Relaxed structures: NbSi2C3

One point defect at a time was put into NbSi2C3: C-on-Si antisite (site 1 of 2); Si vacancy (site 2 of 2); Nb interstitial. The perfect cell has 24 atoms. Its lattice was held, and the atoms relaxed.

A neutral C-on-Si antisite (site 1 of 2) in NbSi2C3 (P3m1), 24-atom cell, relaxed in r2SCAN (VASP):
{"group": "P3m1", "cell": {"a": 6.32, "c": 8.076}, "sites": [["C", "1a", 0, 0, 0.4109], ["C", "1a", 0, 0, 0.5992], ["C", "1b", "1/3", "2/3", 0.6672], ["C", "1c", "2/3", "1/3", 0.964], ["C", "3d", 0.0012, 0.5006, 0.3516], ["C", "3d", 0.166, 0.3321, 0.979], ["C", "3d", 0.3088, 0.1544, 0.663], ["Nb", "1c", "2/3", "1/3", 0.2315], ["Nb", "3d", 0.1524, 0.3049, 0.2536], ["Si", "1b", "1/3", "2/3", 0.9085], ["Si", "3d", 0.005, 0.5025, 0.5897], ["Si", "3d", 0.3258, 0.1629, 0.9026]]}

A neutral C-on-Si antisite (site 1 of 2) in NbSi2C3 (P3m1), 24-atom cell, relaxed in PBEsol (VASP):
{"group": "P3m1", "cell": {"a": 6.302, "c": 8.061}, "sites": [["C", "1a", 0, 0, 0.4105], ["C", "1a", 0, 0, 0.5997], ["C", "1b", "1/3", "2/3", 0.6681], ["C", "1c", "2/3", "1/3", 0.9629], ["C", "3d", 0.0002, 0.5001, 0.3511], ["C", "3d", 0.166, 0.3319, 0.9807], ["C", "3d", 0.3032, 0.1516, 0.662], ["Nb", "1c", "2/3", "1/3", 0.2309], ["Nb", "3d", 0.1529, 0.3059, 0.2527], ["Si", "1b", "1/3", "2/3", 0.9099], ["Si", "3d", 0.0046, 0.5023, 0.59], ["Si", "3d", 0.3257, 0.1629, 0.9028]]}

A neutral Si vacancy (site 2 of 2) in NbSi2C3 (P3m1), 24-atom cell, relaxed in r2SCAN (VASP):
{"group": "P3m1", "cell": {"a": 6.32, "c": 8.076}, "sites": [["C", "1a", 0, 0, 0.6501], ["C", "1b", "1/3", "2/3", 0.9794], ["C", "1c", "2/3", "1/3", 0.3553], ["C", "3d", 0.1682, 0.3364, 0.3568], ["C", "3d", 0.3675, 0.1837, 0.9912], ["C", "3d", 0.5002, 0.0004, 0.6679], ["Nb", "1b", "1/3", "2/3", 0.25], ["Nb", "3d", 0.3319, 0.166, 0.2349], ["Si", "1c", "2/3", "1/3", 0.593], ["Si", "3d", 0.001, 0.5005, 0.9058], ["Si", "3d", 0.1643, 0.3286, 0.5983]]}

A neutral Nb interstitial in NbSi2C3 (P3m1), 24-atom cell, relaxed in r2SCAN (VASP):
25
Lattice="3.1602 -5.4736 0 -6.3204 0 0 0 0 -8.0765" pbc="T T T"
C -1.718 -2.843 -7.854
C -3.321 -0.067 -7.854
C 1.454 -2.81 -7.824
C -0.215 -0.124 -7.675
Si -0.083 -3.697 -7.33
Si -1.774 -1.024 -7.311
Si -3.372 -3.683 -7.189
Si -4.876 -1.079 -7.189
C -0.054 -3.68 -5.484
C -1.713 -0.989 -5.422
C -3.222 -3.709 -5.341
C -4.823 -0.936 -5.341
Si 1.457 -4.611 -4.877
Si -0.105 -1.906 -4.877
Si -1.549 -4.543 -4.848
Si -3.254 -1.878 -4.782
C 1.485 -4.352 -3.053
C 0.134 -2.011 -3.053
Nb -3.122 -5.452 -2.982
C -1.332 -4.418 -2.981
C -3.173 -1.832 -2.976
Nb -1.501 -2.523 -2.041
Nb -2.935 -0.039 -2.041
Nb -4.66 -2.691 -1.94
Nb -1.971 -4.787 -0.854

A neutral Nb interstitial in NbSi2C3 (P3m1), 24-atom cell, relaxed in PBEsol (VASP):
25
Lattice="3.151 -5.4577 0 -6.3021 0 0 0 0 -8.061" pbc="T T T"
C -1.74 -2.855 -7.858
C -3.342 -0.079 -7.858
C 1.43 -2.813 -7.821
C -0.231 -0.134 -7.656
Si -0.103 -3.698 -7.327
Si -1.795 -1.036 -7.311
Si -3.381 -3.685 -7.167
Si -4.882 -1.086 -7.167
C -0.054 -3.669 -5.479
C -1.725 -0.996 -5.421
C -3.212 -3.707 -5.317
C -4.817 -0.928 -5.317
Si 1.448 -4.612 -4.876
Si -0.12 -1.898 -4.876
Si -1.538 -4.526 -4.828
Si -3.256 -1.88 -4.765
Nb -3.102 -5.429 -3.011
C 1.501 -4.309 -3.048
C 0.17 -2.004 -3.048
C -3.117 -1.8 -2.96
C -1.304 -4.391 -2.947
Nb -1.457 -2.496 -2.023
Nb -2.89 -0.014 -2.023
Nb -4.609 -2.661 -1.926
Nb -1.99 -4.788 -0.855
